Relaxed structures: KTaO3

Shear strain was applied to KTaO3 between [001] and [110]. The strain is the decrease of the right angle between them, in hundredths of a radian. Only the atoms relaxed in the strained cells.

KTaO3 (Pm-3m), +1.8% shear strain between [001] and [110], relaxed in r2SCAN (our DFT code):
{"group": "C2/m", "cell": {"a": 5.643, "b": 5.643, "c": 3.99, "beta": 91.03}, "sites": [["K", "2a", 0, 0, 0], ["O", "2b", 0.5, 0, 0], ["O", "4f", 0.25, 0.25, 0.5], ["Ta", "2d", 0, 0.5, 0.5]]}

KTaO3 (Pm-3m), +1.8% shear strain between [001] and [110], relaxed in PBEsol (our DFT code):
{"group": "Cm", "cell": {"a": 5.636, "b": 5.636, "c": 3.985, "beta": 91.03}, "sites": [["K", "2a", 0, 0, 0.0047], ["O", "2a", 0.5, 0, 0.0045], ["O", "4b", 0.25, 0.25, 0.5045], ["Ta", "2a", 0.0001, 0.5, 0.5047]]}

KTaO3 (Pm-3m), +3.6% shear strain between [001] and [110], relaxed in r2SCAN (our DFT code):
{"group": "C2/m", "cell": {"a": 5.644, "b": 5.643, "c": 3.991, "beta": 92.06}, "sites": [["K", "2a", 0, 0, 0], ["O", "2b", 0, 0.5, 0], ["O", "4f", 0.25, 0.25, 0.5], ["Ta", "2d", 0, 0.5, 0.5]]}

KTaO3 (Pm-3m), +3.6% shear strain between [001] and [110], relaxed in PBEsol (our DFT code):
{"group": "Cm", "cell": {"a": 5.637, "b": 5.636, "c": 3.986, "beta": 92.06}, "sites": [["K", "2a", 0, 0, 0.0046], ["O", "2a", 0.5, 0, 0.0045], ["O", "4b", 0.25, 0.25, 0.5045], ["Ta", "2a", 0.0001, 0.5, 0.5047]]}

KTaO3 (Pm-3m), +3.6% shear strain between [001] and [110], relaxed in BLYP (SIESTA):
{"group": "P-1", "cell": {"a": 4.057, "b": 4.057, "c": 4.057, "alpha": 88.54, "beta": 88.52, "gamma": 89.99}, "sites": [["K", "1d", 0.5, 0, 0], ["O", "1b", 0, 0, 0.5], ["O", "1c", 0, 0.5, 0], ["O", "1h", 0.5, 0.5, 0.5], ["Ta", "1g", 0, 0.5, 0.5]]}

KTaO3 (Pm-3m), +5.4% shear strain between [001] and [110], relaxed in r2SCAN (our DFT code):
{"group": "C2/m", "cell": {"a": 5.645, "b": 5.643, "c": 3.992, "beta": 93.09}, "sites": [["K", "2a", 0, 0, 0], ["O", "2b", 0, 0.5, 0], ["O", "4f", 0.25, 0.25, 0.5], ["Ta", "2d", 0, 0.5, 0.5]]}

KTaO3 (Pm-3m), +5.4% shear strain between [001] and [110], relaxed in PBEsol (our DFT code):
{"group": "C2/m", "cell": {"a": 5.638, "b": 5.636, "c": 3.987, "beta": 93.09}, "sites": [["K", "2a", 0, 0, 0], ["O", "2b", 0, 0.5, 0], ["O", "4f", 0.25, 0.25, 0.5], ["Ta", "2d", 0, 0.5, 0.5]]}

KTaO3 (Pm-3m), +5.4% shear strain between [001] and [110], relaxed in BLYP (SIESTA):
{"group": "P-1", "cell": {"a": 4.057, "b": 4.057, "c": 4.058, "alpha": 87.81, "beta": 87.8, "gamma": 89.98}, "sites": [["K", "1d", 0.5, 0, 0], ["O", "1b", 0, 0, 0.5], ["O", "1c", 0, 0.5, 0], ["O", "1h", 0.5, 0.5, 0.5], ["Ta", "1g", 0, 0.5, 0.5]]}
